Relaxed structures: Bi3SbTe6

One point defect at a time was put into a sheet of Bi3SbTe6: Te vacancy (site 1 of 6); Te vacancy (site 5 of 6); Te-on-Bi antisite (site 1 of 3). The perfect cell has 20 atoms. Its lattice was held, and the atoms relaxed.

A neutral Te vacancy (site 1 of 6) in a sheet of Bi3SbTe6, 20-atom cell, relaxed in PBEsol (GPAW):
19
Lattice="4.3074 7.4776 0 -8.6148 0 0 0 0 20.5194" pbc="T T F"
Te -6.503 1.231 6.545
Te -2.112 1.231 6.545
Te 0 4.906 6.553
Te -4.307 4.997 6.558
Bi -4.307 2.519 8.21
Bi -2.105 6.235 8.263
Bi 2.105 6.235 8.263
Bi 0 2.452 8.373
Te -6.435 3.735 10.309
Te -2.18 3.735 10.309
Te -4.307 7.399 10.306
Te -4.307 0.018 10.43
Sb 0 5.085 12.131
Bi -6.7 1.319 12.338
Bi -1.915 1.319 12.338
Sb -4.307 4.917 12.386
Te -2.135 6.19 13.913
Te 2.135 6.19 13.913
Te -4.307 2.498 13.967

A neutral Te vacancy (site 5 of 6) in a sheet of Bi3SbTe6, 20-atom cell, relaxed in PBEsol (GPAW):
19
Lattice="4.3074 7.4776 0 -8.6148 0 0 0 0 20.5194" pbc="T T F"
Te -6.489 1.225 6.601
Te -2.125 1.225 6.601
Te -4.307 5.035 6.585
Bi -4.307 2.517 8.217
Bi -1.985 6.162 8.254
Bi 1.985 6.162 8.254
Bi 0 2.485 8.409
Te -4.307 7.441 10.184
Te -4.307 0.021 10.313
Te -6.432 3.774 10.346
Te -2.183 3.774 10.346
Sb 0 5.001 12.225
Bi -6.498 1.246 12.304
Bi -2.117 1.246 12.304
Sb -4.307 4.975 12.361
Te -4.307 2.565 13.979
Te 0 2.631 13.992
Te -2.109 6.164 13.97
Te 2.109 6.164 13.97

A neutral Te-on-Bi antisite (site 1 of 3) in a sheet of Bi3SbTe6, 20-atom cell, relaxed in PBEsol (GPAW):
20
Lattice="4.3074 7.4776 0 -8.6148 0 0 0 0 20.5194" pbc="T T F"
Te -6.461 1.245 6.531
Te -2.154 1.304 6.556
Te -4.343 5.013 6.553
Te 0.036 5.013 6.553
Bi -2.154 6.224 8.206
Bi -4.316 2.51 8.278
Bi 0.009 2.51 8.278
Bi 2.154 6.262 8.356
Te -2.154 3.769 10.298
Te 2.154 3.798 10.295
Te -8.546 0.03 10.366
Te -4.376 0.03 10.366
Bi -2.154 1.22 12.204
Sb -4.307 4.987 12.231
Sb 0 4.987 12.231
Te -6.461 1.296 12.501
Te 2.154 6.179 13.928
Te -4.366 2.59 13.956
Te 0.058 2.59 13.956
Te -2.154 5.742 14.057
